Relaxed structures: Pb2Sn2SeSTe2

In Pb2Sn2SeSTe2, every Sn atom was replaced by Mg, Zn, Ge or Cd. Each began in the structure of Pb2Sn2SeSTe2, and the atoms and the lattice relaxed within its symmetry.

Pb2Sn2SeSTe2 (Pm), relaxed in N12 (VASP):
{"group": "Pm", "cell": {"a": 7.553, "b": 4.359, "c": 7.694, "beta": 109.2}, "sites": [["Pb", "1a", 0.2563, 0, 0.4941], ["Pb", "1b", 0.7362, 0.5, 0.4832], ["S", "1b", 0.5087, 0.5, 0.7878], ["Se", "1a", 0.5023, 0, 0.2483], ["Sn", "1a", 0.713, 0, 0.9775], ["Sn", "1b", 0.2763, 0.5, 0.9884], ["Te", "1a", 0.0063, 0, 0.7662], ["Te", "1b", 0.0009, 0.5, 0.2543]]}

Pb2Sn2SeSTe2 (Pm), relaxed in BLYP (VASP):
{"group": "Pm", "cell": {"a": 7.822, "b": 4.522, "c": 8.318, "beta": 108.78}, "sites": [["Pb", "1a", 0.2564, 0, 0.4792], ["Pb", "1b", 0.7308, 0.5, 0.4707], ["S", "1b", 0.5116, 0.5, 0.7989], ["Se", "1a", 0.5049, 0, 0.2684], ["Sn", "1a", 0.7172, 0, 0.9659], ["Sn", "1b", 0.2685, 0.5, 0.9771], ["Te", "1a", 0.0068, 0, 0.7743], ["Te", "1b", 0.0037, 0.5, 0.2656]]}

Pb2Sn2SeSTe2 (Pm), relaxed in r2SCAN+rVV10 (VASP):
{"group": "Pm", "cell": {"a": 7.542, "b": 4.378, "c": 7.627, "beta": 109.54}, "sites": [["Pb", "1a", 0.2664, 0, 0.5037], ["Pb", "1b", 0.7333, 0.5, 0.4907], ["S", "1b", 0.5042, 0.5, 0.7768], ["Se", "1a", 0.498, 0, 0.241], ["Sn", "1a", 0.7209, 0, 0.9831], ["Sn", "1b", 0.2759, 0.5, 0.9947], ["Te", "1a", 0.0028, 0, 0.7592], ["Te", "1b", 0.9985, 0.5, 0.2508]]}

Pb2Mg2SeSTe2 (Pm), relaxed in PBEsol (our DFT code):
{"group": "Pm", "cell": {"a": 7.217, "b": 4.165, "c": 7.4, "beta": 108.91}, "sites": [["Mg", "1a", 0.6991, 0, 0.9747], ["Mg", "1b", 0.294, 0.5, 0.0016], ["Pb", "1a", 0.2567, 0, 0.5056], ["Pb", "1b", 0.7437, 0.5, 0.4964], ["S", "1b", 0.5147, 0.5, 0.7945], ["Se", "1a", 0.4892, 0, 0.2158], ["Te", "1a", 0.0088, 0, 0.785], ["Te", "1b", 0.9938, 0.5, 0.2265]]}

Pb2Mg2SeSTe2 (Pm), relaxed in r2SCAN (our DFT code):
{"group": "Pm", "cell": {"a": 7.276, "b": 4.203, "c": 7.52, "beta": 108.57}, "sites": [["Mg", "1a", 0.6938, 0, 0.9702], ["Mg", "1b", 0.2972, 0.5, 0.0025], ["Pb", "1a", 0.2544, 0, 0.5014], ["Pb", "1b", 0.7446, 0.5, 0.4974], ["S", "1b", 0.517, 0.5, 0.8008], ["Se", "1a", 0.489, 0, 0.2119], ["Te", "1a", 0.0075, 0, 0.7835], ["Te", "1b", 0.9963, 0.5, 0.2322]]}

Pb2Mg2SeSTe2 (Pm), relaxed in N12 (VASP):
{"group": "Pm", "cell": {"a": 7.225, "b": 4.151, "c": 7.448, "beta": 108.56}, "sites": [["Mg", "1a", 0.6875, 0, 0.9682], ["Mg", "1b", 0.3027, 0.5, 0.0033], ["Pb", "1a", 0.2485, 0, 0.5008], ["Pb", "1b", 0.7504, 0.5, 0.4979], ["S", "1b", 0.5168, 0.5, 0.8001], ["Se", "1a", 0.4899, 0, 0.2151], ["Te", "1a", 0.0105, 0, 0.7892], ["Te", "1b", 0.9938, 0.5, 0.2254]]}

Pb2Zn2SeSTe2 (Pm), relaxed in PBEsol (our DFT code):
{"group": "Pm", "cell": {"a": 7.19, "b": 4.186, "c": 7.397, "beta": 90.81}, "sites": [["Pb", "1a", 0.3098, 0, 0.5028], ["Pb", "1b", 0.7737, 0.5, 0.4775], ["S", "1b", 0.4629, 0.5, 0.8311], ["Se", "1a", 0.6192, 0, 0.2611], ["Te", "1a", 0.9544, 0, 0.8065], ["Te", "1b", 0.1278, 0.5, 0.2737], ["Zn", "1a", 0.599, 0, 0.9312], ["Zn", "1b", 0.1532, 0.5, 0.9159]]}

Pb2Zn2SeSTe2 (Pm), relaxed in r2SCAN (our DFT code):
{"group": "Pm", "cell": {"a": 7.246, "b": 4.217, "c": 7.567, "beta": 90.78}, "sites": [["Pb", "1a", 0.3107, 0, 0.4956], ["Pb", "1b", 0.7749, 0.5, 0.4724], ["S", "1b", 0.4614, 0.5, 0.8394], ["Se", "1a", 0.6212, 0, 0.26], ["Te", "1a", 0.9539, 0, 0.8098], ["Te", "1b", 0.1279, 0.5, 0.2726], ["Zn", "1a", 0.5986, 0, 0.9341], ["Zn", "1b", 0.1513, 0.5, 0.9162]]}

Pb2Zn2SeSTe2 (Pm), relaxed in N12 (VASP):
{"group": "Pm", "cell": {"a": 7.219, "b": 4.187, "c": 7.531, "beta": 90.7}, "sites": [["Pb", "1a", 0.3094, 0, 0.4951], ["Pb", "1b", 0.7758, 0.5, 0.4717], ["S", "1b", 0.4618, 0.5, 0.8406], ["Se", "1a", 0.6208, 0, 0.2609], ["Te", "1a", 0.954, 0, 0.8102], ["Te", "1b", 0.1279, 0.5, 0.272], ["Zn", "1a", 0.5982, 0, 0.9345], ["Zn", "1b", 0.1521, 0.5, 0.9151]]}

Pb2Zn2SeSTe2 (Pm), relaxed in BLYP (VASP):
{"group": "Pm", "cell": {"a": 7.516, "b": 4.357, "c": 7.892, "beta": 90.79}, "sites": [["Pb", "1a", 0.3069, 0, 0.486], ["Pb", "1b", 0.7798, 0.5, 0.4673], ["S", "1b", 0.4603, 0.5, 0.845], ["Se", "1a", 0.621, 0, 0.2656], ["Te", "1a", 0.9536, 0, 0.8126], ["Te", "1b", 0.1278, 0.5, 0.27], ["Zn", "1a", 0.5995, 0, 0.9397], ["Zn", "1b", 0.1512, 0.5, 0.9138]]}

Pb2Ge2SeSTe2 (Pm), relaxed in HSE06 (our DFT code) (doubtful: the cells may differ in a second way, such as a distortion that only some of them made, so their differences needn't come from the stated change):
{"group": "Pm", "cell": {"a": 7.57, "b": 4.239, "c": 7.603, "beta": 109.14}, "sites": [["Ge", "1a", 0.7386, 0, 0.0253], ["Ge", "1b", 0.3049, 0.5, 0.9871], ["Pb", "1a", 0.2746, 0, 0.5435], ["Pb", "1b", 0.7519, 0.5, 0.5012], ["S", "1b", 0.4749, 0.5, 0.7688], ["Se", "1a", 0.4879, 0, 0.1922], ["Te", "1a", 0.9985, 0, 0.7579], ["Te", "1b", 0.9686, 0.5, 0.2241]]}

Pb2Ge2SeSTe2 (Pm), relaxed in PBEsol (our DFT code):
{"group": "Pm", "cell": {"a": 7.218, "b": 4.192, "c": 7.428, "beta": 109.51}, "sites": [["Ge", "1a", 0.7182, 0, 0.9961], ["Ge", "1b", 0.2853, 0.5, 0.9892], ["Pb", "1a", 0.2675, 0, 0.5147], ["Pb", "1b", 0.7372, 0.5, 0.4899], ["S", "1b", 0.5061, 0.5, 0.7924], ["Se", "1a", 0.4886, 0, 0.2145], ["Te", "1a", 0.0068, 0, 0.774], ["Te", "1b", 0.9902, 0.5, 0.2292]]}

Pb2Ge2SeSTe2 (Pm), relaxed in r2SCAN (our DFT code) (doubtful: the cells may differ in a second way, such as a distortion that only some of them made, so their differences needn't come from the stated change):
{"group": "Pm", "cell": {"a": 7.56, "b": 4.243, "c": 7.647, "beta": 108.78}, "sites": [["Ge", "1a", 0.7433, 0, 0.0282], ["Ge", "1b", 0.3056, 0.5, 0.987], ["Pb", "1a", 0.2779, 0, 0.5441], ["Pb", "1b", 0.7486, 0.5, 0.5033], ["S", "1b", 0.4749, 0.5, 0.7678], ["Se", "1a", 0.4853, 0, 0.1891], ["Te", "1a", 0.9957, 0, 0.7546], ["Te", "1b", 0.9686, 0.5, 0.2259]]}

Pb2Ge2SeSTe2 (Pm), relaxed in N12 (VASP) (doubtful: the cells may differ in a second way, such as a distortion that only some of them made, so their differences needn't come from the stated change):
{"group": "Pm", "cell": {"a": 7.51, "b": 4.212, "c": 7.538, "beta": 109.19}, "sites": [["Ge", "1a", 0.7376, 0, 0.0263], ["Ge", "1b", 0.3058, 0.5, 0.9854], ["Pb", "1a", 0.2745, 0, 0.5432], ["Pb", "1b", 0.7514, 0.5, 0.5], ["S", "1b", 0.477, 0.5, 0.7692], ["Se", "1a", 0.4859, 0, 0.1927], ["Te", "1a", 0.9986, 0, 0.7607], ["Te", "1b", 0.9694, 0.5, 0.2225]]}

Pb2Ge2SeSTe2 (Pm), relaxed in BLYP (VASP) (doubtful: the cells may differ in a second way, such as a distortion that only some of them made, so their differences needn't come from the stated change):
{"group": "Pm", "cell": {"a": 8.204, "b": 4.383, "c": 8.339, "beta": 109.48}, "sites": [["Ge", "1a", 0.9876, 0, 0.3286], ["Ge", "1b", 0.0392, 0.5, 0.7488], ["Pb", "1a", 0.509, 0, 0.7657], ["Pb", "1b", 0.5576, 0.5, 0.2605], ["S", "1a", 0.7552, 0, 0.4496], ["Se", "1b", 0.1724, 0.5, 0.5021], ["Te", "1a", 0.234, 0, 0.9514], ["Te", "1b", 0.745, 0.5, 0.9933]]}

Pb2Cd2SeSTe2 (Pm), relaxed in HSE06 (our DFT code):
{"group": "Pm", "cell": {"a": 7.403, "b": 4.287, "c": 7.487, "beta": 108.8}, "sites": [["Cd", "1a", 0.7016, 0, 0.9657], ["Cd", "1b", 0.2837, 0.5, 0.9985], ["Pb", "1a", 0.2544, 0, 0.5007], ["Pb", "1b", 0.7435, 0.5, 0.4945], ["S", "1b", 0.512, 0.5, 0.7893], ["Se", "1a", 0.4974, 0, 0.2265], ["Te", "1a", 0.0074, 0, 0.7837], ["Te", "1b", 0.0001, 0.5, 0.241]]}

Pb2Cd2SeSTe2 (Pm), relaxed in PBEsol (our DFT code):
{"group": "Pm", "cell": {"a": 7.305, "b": 4.24, "c": 7.38, "beta": 109.29}, "sites": [["Cd", "1a", 0.7131, 0, 0.9779], ["Cd", "1b", 0.2793, 0.5, 0.998], ["Pb", "1a", 0.2629, 0, 0.5089], ["Pb", "1b", 0.7382, 0.5, 0.4936], ["S", "1b", 0.5119, 0.5, 0.7858], ["Se", "1a", 0.4917, 0, 0.222], ["Te", "1a", 0.0061, 0, 0.779], ["Te", "1b", 0.9968, 0.5, 0.2348]]}

Pb2Cd2SeSTe2 (Pm), relaxed in r2SCAN (our DFT code):
{"group": "Pm", "cell": {"a": 7.387, "b": 4.293, "c": 7.509, "beta": 108.89}, "sites": [["Cd", "1a", 0.7062, 0, 0.9703], ["Cd", "1b", 0.2814, 0.5, 0.9986], ["Pb", "1a", 0.2582, 0, 0.503], ["Pb", "1b", 0.7404, 0.5, 0.4939], ["S", "1b", 0.5125, 0.5, 0.7902], ["Se", "1a", 0.4952, 0, 0.2236], ["Te", "1a", 0.0063, 0, 0.78], ["Te", "1b", 0.9997, 0.5, 0.2405]]}

Pb2Cd2SeSTe2 (Pm), relaxed in N12 (VASP):
{"group": "Pm", "cell": {"a": 7.357, "b": 4.267, "c": 7.439, "beta": 108.32}, "sites": [["Cd", "1a", 0.6954, 0, 0.9584], ["Cd", "1b", 0.2851, 0.5, 0.9997], ["Pb", "1a", 0.2506, 0, 0.4971], ["Pb", "1b", 0.7461, 0.5, 0.496], ["S", "1b", 0.5111, 0.5, 0.79], ["Se", "1a", 0.5011, 0, 0.2282], ["Te", "1a", 0.0094, 0, 0.7903], ["Te", "1b", 0.0011, 0.5, 0.2404]]}

Pb2Cd2SeSTe2 (Pm), relaxed in r2SCAN+rVV10 (VASP):
{"group": "Pm", "cell": {"a": 7.348, "b": 4.27, "c": 7.449, "beta": 109.21}, "sites": [["Cd", "1a", 0.7134, 0, 0.9776], ["Cd", "1b", 0.2788, 0.5, 0.9986], ["Pb", "1a", 0.264, 0, 0.5086], ["Pb", "1b", 0.7369, 0.5, 0.4937], ["S", "1b", 0.511, 0.5, 0.785], ["Se", "1a", 0.4929, 0, 0.2226], ["Te", "1a", 0.0053, 0, 0.776], ["Te", "1b", 0.9977, 0.5, 0.2379]]}

Pb2Cd2SeSTe2 (Pm), relaxed in LDA (CP2K):
{"group": "Pm", "cell": {"a": 7.241, "b": 4.211, "c": 7.29, "beta": 109.37}, "sites": [["Cd", "1a", 0.715, 0, 0.9786], ["Cd", "1b", 0.277, 0.5, 0.9976], ["Pb", "1a", 0.2636, 0, 0.5087], ["Pb", "1b", 0.7371, 0.5, 0.4929], ["S", "1b", 0.512, 0.5, 0.7839], ["Se", "1a", 0.4924, 0, 0.2247], ["Te", "1a", 0.0044, 0, 0.7752], ["Te", "1b", 0.9984, 0.5, 0.2384]]}

Pb2Zn2SeSTe2 (Pm), held on the lattice of Pb2Sn2SeSTe2, relaxed in HSE06 (our DFT code) (doubtful: a control may not isolate what it is meant to, or may not be quite as described):
{"group": "Pm", "cell": {"a": 7.596, "b": 4.385, "c": 7.732, "beta": 109.3}, "sites": [["Pb", "1a", 0.2204, 0, 0.4701], ["Pb", "1b", 0.7653, 0.5, 0.5179], ["S", "1b", 0.5094, 0.5, 0.8161], ["Se", "1a", 0.4562, 0, 0.2324], ["Te", "1a", 0.9735, 0, 0.7847], ["Te", "1b", 0.98, 0.5, 0.2525], ["Zn", "1a", 0.6601, 0, 0.8483], ["Zn", "1b", 0.4351, 0.5, 0.0781]]}

Pb2Zn2SeSTe2 (Pm), held on the lattice of Pb2Sn2SeSTe2, relaxed in PBEsol (our DFT code) (doubtful: a control may not isolate what it is meant to, or may not be quite as described):
{"group": "Pm", "cell": {"a": 7.5, "b": 4.345, "c": 7.551, "beta": 109.53}, "sites": [["Pb", "1a", 0.2137, 0, 0.4757], ["Pb", "1b", 0.7652, 0.5, 0.5197], ["S", "1b", 0.5014, 0.5, 0.8043], ["Se", "1a", 0.4625, 0, 0.239], ["Te", "1a", 0.9819, 0, 0.7972], ["Te", "1b", 0.9738, 0.5, 0.2406], ["Zn", "1a", 0.6557, 0, 0.8419], ["Zn", "1b", 0.4459, 0.5, 0.0816]]}

Pb2Zn2SeSTe2 (Pm), held on the lattice of Pb2Sn2SeSTe2, relaxed in r2SCAN (our DFT code) (doubtful: a control may not isolate what it is meant to, or may not be quite as described):
{"group": "Pm", "cell": {"a": 7.591, "b": 4.397, "c": 7.759, "beta": 109.27}, "sites": [["Pb", "1a", 0.2263, 0, 0.4711], ["Pb", "1b", 0.7632, 0.5, 0.5173], ["S", "1b", 0.5097, 0.5, 0.8187], ["Se", "1a", 0.4554, 0, 0.2277], ["Te", "1a", 0.9703, 0, 0.7849], ["Te", "1b", 0.9829, 0.5, 0.2554], ["Zn", "1a", 0.6569, 0, 0.8468], ["Zn", "1b", 0.4353, 0.5, 0.0781]]}

Pb2Zn2SeSTe2 (Pm), held on the lattice of Pb2Sn2SeSTe2, relaxed in N12 (VASP) (doubtful: a control may not isolate what it is meant to, or may not be quite as described):
{"group": "Pm", "cell": {"a": 7.559, "b": 4.36, "c": 7.689, "beta": 109.17}, "sites": [["Pb", "1a", 0.2127, 0, 0.4679], ["Pb", "1b", 0.765, 0.5, 0.5231], ["S", "1b", 0.5065, 0.5, 0.8127], ["Se", "1a", 0.4602, 0, 0.2355], ["Te", "1a", 0.9756, 0, 0.7916], ["Te", "1b", 0.9724, 0.5, 0.2487], ["Zn", "1a", 0.6533, 0, 0.8353], ["Zn", "1b", 0.4543, 0.5, 0.0852]]}

Pb2Zn2SeSTe2 (Pm), held on the lattice of Pb2Sn2SeSTe2, relaxed in BLYP (VASP) (doubtful: a control may not isolate what it is meant to, or may not be quite as described):
{"group": "Pm", "cell": {"a": 7.822, "b": 4.522, "c": 8.318, "beta": 108.85}, "sites": [["Pb", "1a", 0.2354, 0, 0.4622], ["Pb", "1b", 0.763, 0.5, 0.5151], ["S", "1b", 0.5085, 0.5, 0.8312], ["Se", "1a", 0.4536, 0, 0.2267], ["Te", "1a", 0.9547, 0, 0.7714], ["Te", "1b", 0.9895, 0.5, 0.2723], ["Zn", "1a", 0.6505, 0, 0.8383], ["Zn", "1b", 0.4449, 0.5, 0.0826]]}
